Relaxed structures: WVO4

Films of WVO4 with (100) faces were cut to different thicknesses. Each has the bulk's composition, and bare surfaces. Indices refer to the conventional cell of the ordered crystal (Pmn21). The in-plane lattice was held at the bulk's, and all atoms relaxed.

WVO4 (Pmn21), spin-polarized, relaxed in r2SCAN:
{"group": "Pmn2_1", "cell": {"a": 2.838, "b": 9.476, "c": 4.74}, "sites": [["O", "2a", 0, 0.2709, 0.7163], ["O", "2a", 0, 0.482, 0.2877], ["O", "2a", 0, 0.7728, 0.7103], ["O", "2a", 0, 0.9789, 0.3021], ["V", "2a", 0, 0.1099, 0.9991], ["W", "2a", 0, 0.6371, 0.9844]]}

The (100) surface of WVO4 (Pmn21), 4.2 Å film, spin-polarized, relaxed in r2SCAN:
18
Lattice="9.4756 0 0 0 4.7397 0 0 0 15.7889" pbc="T T F"
O 6.362 4.251 4.947
O 9.457 0.936 6.225
W 5.849 0.231 6.402
O 4.606 1.533 6.433
O 2.701 3.433 6.493
V 1.195 4.529 6.801
O 7.131 0.644 7.894
O 2.247 1.007 7.894
V 8.971 1.568 7.894
W 3.476 2.499 7.894
O 0.188 3.332 7.894
O 5.269 3.779 7.894
V 1.195 4.529 8.988
O 2.701 3.433 9.295
W 5.849 0.231 9.387
O 4.606 1.533 9.356
O 9.457 0.936 9.564
O 6.362 4.251 10.842

The (100) surface of WVO4 (Pmn21), 4.2 Å film, spin-polarized, relaxed in PBEsol (doubtful):
18
Lattice="9.437 0 0 0 4.7346 0 0 0 15.7889" pbc="T T F"
O 6.329 4.288 4.922
O 9.418 0.98 6.251
W 5.854 0.244 6.409
O 4.583 1.533 6.455
O 2.624 3.369 6.507
V 1.193 4.523 6.804
O 7.16 0.62 7.894
O 2.265 0.966 7.894
V 8.965 1.557 7.894
W 3.492 2.483 7.894
O 0.165 3.314 7.894
O 5.22 3.795 7.894
V 1.193 4.523 8.985
O 4.583 1.533 9.334
O 2.624 3.369 9.282
W 5.854 0.244 9.38
O 9.418 0.98 9.538
O 6.329 4.288 10.867

The (100) surface of WVO4 (Pmn21), 5.6 Å film, spin-polarized, relaxed in r2SCAN:
24
Lattice="9.4756 0 0 0 4.7397 0 0 0 17.1833" pbc="T T F"
O 4.516 0.959 6.329
O 9.424 1.514 6.329
O 2.421 3.309 6.282
O 7.097 3.692 6.419
V 0.935 0.025 6.564
W 3.371 2.141 7.238
W 5.947 4.725 7.257
O 6.971 1.373 7.608
V 8.502 2.475 7.602
O 2.103 0.953 7.835
O 4.712 3.314 7.943
O 0.188 3.958 7.98
O 4.763 0.944 9.24
O 9.288 1.588 9.204
O 7.372 3.323 9.348
V 0.974 0.105 9.581
O 2.504 3.743 9.575
W 3.529 2.355 9.926
W 6.104 4.511 9.945
V 8.54 2.395 10.62
O 2.378 1.322 10.764
O 7.054 0.94 10.902
O 4.96 3.329 10.854
O 0.052 3.884 10.854

The (100) surface of WVO4 (Pmn21), 5.6 Å film, spin-polarized, relaxed in PBEsol:
24
Lattice="9.437 0 0 0 4.7346 0 0 0 17.1833" pbc="T T F"
O 4.529 1.156 6.4
O 2.46 3.382 6.433
O 7.146 3.559 6.394
O 9.385 1.419 6.494
V 1.067 4.725 6.672
W 5.931 0.005 7.01
W 3.388 2.268 7.602
V 8.436 2.417 7.641
O 2.096 0.95 7.927
O 7.018 1.102 8.019
O 4.872 3.522 8.013
O 0.15 3.902 7.963
O 4.565 1.155 9.17
O 9.287 1.534 9.22
O 2.419 3.469 9.164
O 7.341 3.318 9.256
V 1.001 0.05 9.542
W 6.049 4.636 9.582
W 3.506 2.373 10.173
V 8.37 2.358 10.512
O 0.052 3.786 10.689
O 6.977 1.015 10.75
O 2.291 1.192 10.789
O 4.908 3.523 10.784

The (100) surface of WVO4 (Pmn21), 7.0 Å film, spin-polarized, relaxed in PBEsol (doubtful):
30
Lattice="9.437 0 0 0 4.7346 0 0 0 18.5777" pbc="T T F"
O 6.679 3.987 5.539
O 9.394 1.273 6.348
O 4.432 1.368 6.319
O 2.489 3.403 6.561
W 5.791 0.179 6.691
V 1.118 4.727 6.807
W 3.444 2.346 7.699
O 7.029 1.057 7.825
V 8.645 2.089 7.792
O 2.202 0.923 7.945
O 0.18 3.646 7.893
O 4.976 3.64 7.873
O 9.303 1.313 9.289
O 4.472 1.452 9.289
O 2.623 3.242 9.289
O 7.397 3.285 9.289
V 1.219 4.616 9.289
W 6.116 4.57 9.289
O 2.202 0.923 10.633
O 0.18 3.646 10.685
O 4.976 3.64 10.705
O 7.029 1.057 10.753
V 8.645 2.089 10.786
W 3.444 2.346 10.879
V 1.118 4.727 11.771
W 5.791 0.179 11.886
O 2.489 3.403 12.017
O 9.394 1.273 12.229
O 4.432 1.368 12.258
O 6.679 3.987 13.038
